Relaxed structures: CaO

In CaO, one Ca atom in 16 was replaced by K, Mn or Pt. All runs used one cell of 32 atoms, in which the atoms and the lattice relaxed.

K substituting for Ca in CaO (Fm-3m), 1 in 16, spin-polarized, relaxed in r2SCAN:
{"group": "Im-3m", "cell": {"a": 9.646}, "sites": [["Ca", "6b", 0, 0, 0.5], ["Ca", "24h", 0, 0.2504, 0.2504], ["K", "2a", 0, 0, 0], ["O", "8c", 0.25, 0.25, 0.25], ["O", "12d", 0, 0.25, 0.5], ["O", "12e", 0, 0, 0.2646]]}

K substituting for Ca in CaO (Fm-3m), 1 in 16, spin-polarized, relaxed in PBEsol:
{"group": "Im-3m", "cell": {"a": 9.59}, "sites": [["Ca", "6b", 0, 0, 0.5], ["Ca", "24h", 0, 0.2502, 0.2502], ["K", "2a", 0, 0, 0], ["O", "8c", 0.25, 0.25, 0.25], ["O", "12d", 0, 0.25, 0.5], ["O", "12e", 0, 0, 0.2648]]}

K substituting for Ca in CaO (Fm-3m), 1 in 16, spin-polarized, relaxed in r2SCAN+rVV10:
{"group": "Im-3m", "cell": {"a": 9.615}, "sites": [["Ca", "6b", 0, 0, 0.5], ["Ca", "24h", 0, 0.2504, 0.2504], ["K", "2a", 0, 0, 0], ["O", "8c", 0.25, 0.25, 0.25], ["O", "12d", 0, 0.25, 0.5], ["O", "12e", 0, 0, 0.2643]]}

Mn substituting for Ca in CaO (Fm-3m), 1 in 16, spin-polarized, relaxed in r2SCAN:
{"group": "Im-3m", "cell": {"a": 9.543}, "sites": [["Ca", "6b", 0, 0, 0.5], ["Ca", "24h", 0, 0.2483, 0.2483], ["Mn", "2a", 0, 0, 0], ["O", "8c", 0.25, 0.25, 0.25], ["O", "12d", 0, 0.25, 0.5], ["O", "12e", 0, 0, 0.2446]]}

Mn substituting for Ca in CaO (Fm-3m), 1 in 16, spin-polarized, relaxed in PBEsol:
{"group": "Im-3m", "cell": {"a": 9.486}, "sites": [["Ca", "6b", 0, 0, 0.5], ["Ca", "24h", 0, 0.2482, 0.2482], ["Mn", "2a", 0, 0, 0], ["O", "8c", 0.25, 0.25, 0.25], ["O", "12d", 0, 0.25, 0.5], ["O", "12e", 0, 0, 0.2446]]}

Mn substituting for Ca in CaO (Fm-3m), 1 in 16, spin-polarized, relaxed in r2SCAN+rVV10:
{"group": "Im-3m", "cell": {"a": 9.513}, "sites": [["Ca", "6b", 0, 0, 0.5], ["Ca", "24h", 0, 0.2484, 0.2484], ["Mn", "2a", 0, 0, 0], ["O", "8c", 0.25, 0.25, 0.25], ["O", "12d", 0, 0.25, 0.5], ["O", "12e", 0, 0, 0.2446]]}

Pt substituting for Ca in CaO (Fm-3m), 1 in 16, spin-polarized, relaxed in r2SCAN:
{"group": "Im-3m", "cell": {"a": 9.553}, "sites": [["Ca", "6b", 0, 0, 0.5], ["Ca", "24h", 0, 0.2483, 0.2483], ["O", "8c", 0.25, 0.25, 0.25], ["O", "12d", 0, 0.25, 0.5], ["O", "12e", 0, 0, 0.2523], ["Pt", "2a", 0, 0, 0]]}

Pt substituting for Ca in CaO (Fm-3m), 1 in 16, spin-polarized, relaxed in PBEsol:
{"group": "Im-3m", "cell": {"a": 9.494}, "sites": [["Ca", "6b", 0, 0, 0.5], ["Ca", "24h", 0, 0.2482, 0.2482], ["O", "8c", 0.25, 0.25, 0.25], ["O", "12d", 0, 0.25, 0.5], ["O", "12e", 0, 0, 0.2524], ["Pt", "2a", 0, 0, 0]]}

Pt substituting for Ca in CaO (Fm-3m), 1 in 16, spin-polarized, relaxed in r2SCAN+rVV10:
{"group": "Im-3m", "cell": {"a": 9.522}, "sites": [["Ca", "6b", 0, 0, 0.5], ["Ca", "24h", 0, 0.2483, 0.2483], ["O", "8c", 0.25, 0.25, 0.25], ["O", "12d", 0, 0.25, 0.5], ["O", "12e", 0, 0, 0.2523], ["Pt", "2a", 0, 0, 0]]}
